Relaxed structures: K5LiSb2

In K5LiSb2, one Li atom in 4 was replaced by Mg, Zn or Cd. All runs used one cell of 32 atoms, in which the atoms and the lattice relaxed.

K5LiSb2 (R-3m), relaxed in r2SCAN+rVV10:
{"group": "R-3m", "cell": {"a": 5.943, "c": 29.023}, "sites": [["K", "3a", 0, 0, 0], ["K", "6c", 0, 0, 0.1274], ["K", "6c", 0, 0, 0.2843], ["Li", "3b", 0, 0, 0.5], ["Sb", "6c", 0, 0, 0.4099]]}

Mg substituting for Li in K5LiSb2 (R-3m), 1 in 4, spin-polarized, relaxed in r2SCAN:
{"group": "R-3m", "cell": {"a": 12.058, "c": 29.392}, "sites": [["K", "3b", 0, 0, 0.5], ["K", "6c", 0, 0, 0.2162], ["K", "6c", 0, 0, 0.3748], ["K", "9d", 0, 0.5, 0.5], ["K", "18h", 0.0021, 0.501, 0.2165], ["K", "18h", 0.009, 0.5045, 0.3743], ["Li", "9e", 0, 0.5, 0], ["Mg", "3a", 0, 0, 0], ["Sb", "6c", 0, 0, 0.0919], ["Sb", "18h", 0.0008, 0.5004, 0.9095]]}

Mg substituting for Li in K5LiSb2 (R-3m), 1 in 4, spin-polarized, relaxed in PBEsol:
{"group": "R-3m", "cell": {"a": 11.94, "c": 29.151}, "sites": [["K", "3b", 0, 0, 0.5], ["K", "6c", 0, 0, 0.2171], ["K", "6c", 0, 0, 0.3749], ["K", "9d", 0, 0.5, 0.5], ["K", "18h", 0.0023, 0.5012, 0.2169], ["K", "18h", 0.01, 0.505, 0.374], ["Li", "9e", 0, 0.5, 0], ["Mg", "3a", 0, 0, 0], ["Sb", "6c", 0, 0, 0.0924], ["Sb", "18h", 0.001, 0.5005, 0.9089]]}

Mg substituting for Li in K5LiSb2 (R-3m), 1 in 4, spin-polarized, relaxed in r2SCAN+rVV10:
{"group": "R-3m", "cell": {"a": 11.969, "c": 29.155}, "sites": [["K", "3b", 0, 0, 0.5], ["K", "6c", 0, 0, 0.2162], ["K", "6c", 0, 0, 0.3743], ["K", "9d", 0, 0.5, 0.5], ["K", "18h", 0.002, 0.501, 0.2164], ["K", "18h", 0.0091, 0.5046, 0.374], ["Li", "9e", 0, 0.5, 0], ["Mg", "3a", 0, 0, 0], ["Sb", "6c", 0, 0, 0.0924], ["Sb", "18h", 0.0008, 0.5004, 0.9092]]}

Zn substituting for Li in K5LiSb2 (R-3m), 1 in 4, relaxed in r2SCAN:
{"group": "R-3m", "cell": {"a": 12.025, "c": 29.126}, "sites": [["K", "3b", 0, 0, 0.5], ["K", "6c", 0, 0, 0.2171], ["K", "6c", 0, 0, 0.3736], ["K", "9d", 0, 0.5, 0.5], ["K", "18h", 0.0028, 0.5014, 0.3718], ["K", "18h", 0.0031, 0.5016, 0.2164], ["Li", "9e", 0, 0.5, 0], ["Sb", "6c", 0, 0, 0.0867], ["Sb", "18h", 0.0017, 0.5008, 0.9092], ["Zn", "3a", 0, 0, 0]]}

Zn substituting for Li in K5LiSb2 (R-3m), 1 in 4, relaxed in PBEsol:
{"group": "R-3m", "cell": {"a": 11.913, "c": 28.901}, "sites": [["K", "3b", 0, 0, 0.5], ["K", "6c", 0, 0, 0.2182], ["K", "6c", 0, 0, 0.3738], ["K", "9d", 0, 0.5, 0.5], ["K", "18h", 0.0032, 0.5016, 0.2168], ["K", "18h", 0.0037, 0.5019, 0.3717], ["Li", "9e", 0, 0.5, 0], ["Sb", "6c", 0, 0, 0.0871], ["Sb", "18h", 0.0017, 0.5009, 0.9085], ["Zn", "3a", 0, 0, 0]]}

Zn substituting for Li in K5LiSb2 (R-3m), 1 in 4, relaxed in r2SCAN+rVV10:
{"group": "R-3m", "cell": {"a": 11.931, "c": 28.878}, "sites": [["K", "3b", 0, 0, 0.5], ["K", "6c", 0, 0, 0.2167], ["K", "6c", 0, 0, 0.3731], ["K", "9d", 0, 0.5, 0.5], ["K", "18h", 0.0028, 0.5014, 0.3713], ["K", "18h", 0.0031, 0.5015, 0.2165], ["Li", "9e", 0, 0.5, 0], ["Sb", "6c", 0, 0, 0.0873], ["Sb", "18h", 0.0017, 0.5009, 0.9089], ["Zn", "3a", 0, 0, 0]]}

Cd substituting for Li in K5LiSb2 (R-3m), 1 in 4, spin-polarized, relaxed in r2SCAN:
{"group": "R-3m", "cell": {"a": 12.039, "c": 29.35}, "sites": [["Cd", "3a", 0, 0, 0], ["K", "3b", 0, 0, 0.5], ["K", "6c", 0, 0, 0.2174], ["K", "6c", 0, 0, 0.374], ["K", "9d", 0, 0.5, 0.5], ["K", "18h", 0.0033, 0.5016, 0.2161], ["K", "18h", 0.0037, 0.5018, 0.3736], ["Li", "9e", 0, 0.5, 0], ["Sb", "6c", 0, 0, 0.0925], ["Sb", "18h", 0.0009, 0.5004, 0.9096]]}

Cd substituting for Li in K5LiSb2 (R-3m), 1 in 4, spin-polarized, relaxed in PBEsol:
{"group": "R-3m", "cell": {"a": 11.925, "c": 29.087}, "sites": [["Cd", "3a", 0, 0, 0], ["K", "3b", 0, 0, 0.5], ["K", "6c", 0, 0, 0.2181], ["K", "6c", 0, 0, 0.374], ["K", "9d", 0, 0.5, 0.5], ["K", "18h", 0.0031, 0.5016, 0.2167], ["K", "18h", 0.0041, 0.502, 0.3734], ["Li", "9e", 0, 0.5, 0], ["Sb", "6c", 0, 0, 0.0927], ["Sb", "18h", 0.0009, 0.5005, 0.909]]}

Cd substituting for Li in K5LiSb2 (R-3m), 1 in 4, spin-polarized, relaxed in r2SCAN+rVV10:
{"group": "R-3m", "cell": {"a": 11.948, "c": 29.099}, "sites": [["Cd", "3a", 0, 0, 0], ["K", "3b", 0, 0, 0.5], ["K", "6c", 0, 0, 0.2173], ["K", "6c", 0, 0, 0.3734], ["K", "9d", 0, 0.5, 0.5], ["K", "18h", 0.0032, 0.5016, 0.2162], ["K", "18h", 0.0037, 0.5019, 0.3732], ["Li", "9e", 0, 0.5, 0], ["Sb", "6c", 0, 0, 0.0929], ["Sb", "18h", 0.0009, 0.5004, 0.9093]]}
